TiAlSe3 (Pnma)

This crystal was derived from Al2O3 (Pbcn) by replacing 50% of the Al by Ti in an ordered pattern, then replacing O by Se.

The geometry is from r2SCAN (VASP, 520 eV cutoff) under symmetry constraints. Values from PBEsol (VASP) follow a separate relaxation.

Computing times, on virtual CPUs of a shared Intel Xeon server
Method | k-points | One run
r2SCAN (VASP) | 4×6×6 | not given
r2SCAN (GPAW) | 4×6×6 | 1.7 h on 8 CPUs
PBEsol (VASP) | 4×6×6 | not given
HSE06 (VASP) | 2×3×3 | not given
PBEsol+DMFT (w2dynamics) | 6×6×4 | not given
One run is the wall time to compute the 20-atom cell from scratch, at fixed geometry with those k-points, plus any analysis of its bands, orbitals and charges, which differs between methods. DMFT's k-points and times are for primitive cells, which can have fewer atoms, and one run covers its bands and all the iterations of its loop.

A machine-learned potential finds that this structure, once disturbed, distorts and gains at least 10 meV per atom. The last r2SCAN run on this cell left a force of 0.13 eV/Å, so it isn't at rest in the electronic state that this run found. The density of states is a broadened average over interpolated bands, and can be 20% or more from the value at the Fermi level itself. Bulk TiAlSe3 was computed with parallel spins. At its relaxed geometry under PBEsol, one antiparallel start ends about 55 meV per magnetic atom higher, and no other order was tried. A review of the runs doubts the density of states from r2SCAN (VASP), as the run may have ended in a false, metastable or unconverged electronic or spin state.

The crystal is orthorhombic (Pnma). Its primitive cell in fractional coordinates:
a, b, c = 9.836, 6.277, 6.593 Å; α, β, γ = 90°, 90°, 90°
Se 0.9834 0.9342 0.3158
Se 0.9834 0.0658 0.8158
Se 0.4834 0.5658 0.6842
Se 0.4834 0.4342 0.1842
Se 0.15 0.4118 0.4458
Se 0.8166 0.5658 0.6842
Se 0.3166 0.0658 0.8158
Se 0.65 0.9118 0.0542
Se 0.65 0.0882 0.5542
Se 0.3166 0.9342 0.3158
Se 0.8166 0.4342 0.1842
Se 0.15 0.5882 0.9458
Ti 0.15 0.1972 0.1068
Ti 0.65 0.6972 0.3932
Ti 0.65 0.3028 0.8932
Ti 0.15 0.8028 0.6068
Al 0.9 0.75 0
Al 0.4 0.25 0.5
Al 0.4 0.75 0
Al 0.9 0.25 0.5

Property | Method and value
Formation energy (eV/atom) | r2SCAN gives −0.983, PBEsol gives −0.838
Spin moment per atom (μB) | r2SCAN gives 0.20, PBEsol gives 0.20
Volume per atom (Å³) | r2SCAN gives 20.35, PBEsol gives 19.69
Density of states within 0.4 eV of E_F (states/eV per atom) | r2SCAN gives 0.40, PBEsol gives 0.56

It has no band gap in r2SCAN, and the states at the Fermi level are mainly Ti d. Dynamical mean-field theory (PBEsol+DMFT in w2dynamics; U = 4.6 eV and J = 0.57 eV on Ti d; a static U of 3 eV on Se p) describes the paramagnet at 600 K. Such results depend on U and J, and some true Mott insulators stay metals. The paramagnet is a metal whose quasiparticles are damped, so its mass enhancement is rough. It has a mass enhancement of 2.3 and unscreened d moments of up to 0.9 μB.

At 0 K, the machine-learned potential SevenNet-0 finds it unstable against strain.